Relaxed structures: RbH2PO4

In RbH2PO4, a fraction x of the Rb atoms was replaced by Cs. Every composition used one cell of 16 atoms with 2 of these sites, and the atoms and the lattice relaxed.

CsH2PO4 (P21/m), unstable to distortion according to a learned potential, relaxed in PBE:
{"group": "P2_1/m", "cell": {"a": 4.975, "b": 6.462, "c": 8.018, "beta": 106.11}, "sites": [["Cs", "2e", 0.2184, 0.25, 0.2691], ["H", "2b", 0.5, 0, 0], ["H", "2e", 0.159, 0.75, 0.3406], ["O", "2e", 0.0191, 0.25, 0.6211], ["O", "2e", 0.4623, 0.75, 0.3193], ["O", "4f", 0.303, 0.0513, 0.8815], ["P", "2e", 0.3078, 0.25, 0.7716]]}
